Relaxed structures: MgZn2O3

One point defect at a time was put into MgZn2O3: Mg vacancy (site 1 of 2); Mg vacancy (site 2 of 2); Zn vacancy (site 1 of 4). The perfect cell has 36 atoms. Its lattice was held, and the atoms relaxed.

A neutral Mg vacancy (site 1 of 2) in MgZn2O3 (Cm), 36-atom cell, spin-polarized, relaxed in PBEsol (VASP):
35
Lattice="-1.8985 0 7.4039 -5.8887 -4.8888 -0.03 5.8887 -4.8888 0.03" pbc="T T T"
Zn 3.144 -6.518 0.417
Zn -2.732 -4.885 0.398
Zn 3.157 -3.263 0.428
Mg 0.434 -8.161 0.841
Mg 0.434 -4.876 0.841
Mg 0.375 -1.63 0.873
O 0.18 -6.518 1.782
O -5.501 -4.879 1.912
O 0.388 -3.269 1.942
O -2.123 -1.63 2.199
O -2.371 -8.151 2.35
O -2.371 -4.886 2.35
Zn -1.345 -6.518 2.885
Zn 4.512 -4.883 2.902
Zn -1.376 -3.265 2.872
Mg -4.112 -4.875 3.285
Mg 1.777 -3.273 3.315
O -4.221 -6.518 4.379
O 1.657 -4.757 4.533
O -4.232 -3.391 4.503
O -1.094 -6.518 4.842
O -6.93 -4.881 4.797
O -1.041 -3.267 4.827
Zn -0.049 -8.109 5.339
Zn -0.049 -4.927 5.339
Zn -0.055 -1.63 5.37
Zn -2.806 -3.244 5.731
Zn -2.855 -6.518 5.778
Zn 3.082 -4.905 5.761
O -2.87 -1.63 6.843
O -2.889 -8.163 6.863
O -2.889 -4.874 6.863
O -5.638 -6.518 7.294
O 0.269 -4.892 7.298
O -5.62 -3.256 7.268

A neutral Mg vacancy (site 2 of 2) in MgZn2O3 (Cm), 36-atom cell, spin-polarized, relaxed in PBEsol (VASP):
35
Lattice="-1.8985 0 7.4039 -5.8887 -4.8888 -0.03 5.8887 -4.8888 0.03" pbc="T T T"
Zn 3.137 -6.514 0.427
Zn -2.704 -4.889 0.415
Zn 3.137 -3.264 0.427
Mg 0.416 -8.134 0.816
Mg 0.416 -1.644 0.816
O -5.529 -4.889 1.876
O 0.349 -6.691 2.078
O 0.349 -3.086 2.078
O -2.367 -8.139 2.337
O -2.367 -1.639 2.337
O -2.422 -4.889 2.366
Zn -1.362 -6.479 2.834
Zn -1.362 -3.298 2.834
Zn 4.521 -4.889 2.868
Mg 1.791 -6.501 3.327
Mg -4.174 -4.889 3.3
Mg 1.791 -3.277 3.327
O -4.208 -6.525 4.389
O 1.682 -4.889 4.424
O -4.208 -3.252 4.389
O -1.052 -6.512 4.819
O -6.916 -4.889 4.776
O -1.052 -3.265 4.819
Zn -0.049 -8.135 5.36
Zn -0.066 -4.889 5.383
Zn -0.049 -1.642 5.36
Zn -2.797 -6.511 5.759
Zn 3.092 -4.889 5.782
Zn -2.797 -3.267 5.759
O -3.019 -4.889 6.744
O -2.886 -8.141 6.847
O -2.886 -1.637 6.847
O 0.419 -4.889 7.234
O -5.616 -6.514 7.275
O -5.616 -3.264 7.275

A neutral Zn vacancy (site 1 of 4) in MgZn2O3 (Cm), 36-atom cell, spin-polarized, relaxed in PBEsol (VASP):
35
Lattice="-1.8985 0 7.4039 -5.8887 -4.8888 -0.03 5.8887 -4.8888 0.03" pbc="T T T"
O 2.219 -4.889 0.087
Zn 3.14 -6.517 0.385
Zn -2.749 -4.889 0.393
Zn 3.14 -3.261 0.385
Mg 0.42 -4.889 0.825
Mg 0.382 -8.156 0.865
Mg 0.382 -1.621 0.865
O 0.357 -6.515 1.934
O -5.58 -4.889 1.941
O 0.357 -3.263 1.934
O -2.357 -8.104 2.298
O -2.404 -4.889 2.342
O -2.357 -1.673 2.298
Zn -1.372 -6.491 2.869
Zn 4.405 -4.889 2.946
Zn -1.372 -3.286 2.869
Mg 1.766 -6.534 3.315
Mg -4.157 -4.889 3.302
Mg 1.766 -3.244 3.315
O 2.012 -4.889 4.252
O -4.21 -6.511 4.395
O -4.21 -3.266 4.395
O -1.121 -6.675 4.758
O -6.876 -4.889 4.82
O -1.121 -3.103 4.758
Zn -0.042 -8.125 5.379
Zn -0.042 -1.653 5.379
Zn -2.768 -6.499 5.743
Zn -2.768 -3.279 5.743
Zn 3.09 -4.889 5.8
O -2.887 -8.134 6.863
O -2.906 -4.889 6.864
O -2.887 -1.643 6.863
O -5.645 -6.511 7.296
O -5.645 -3.266 7.296
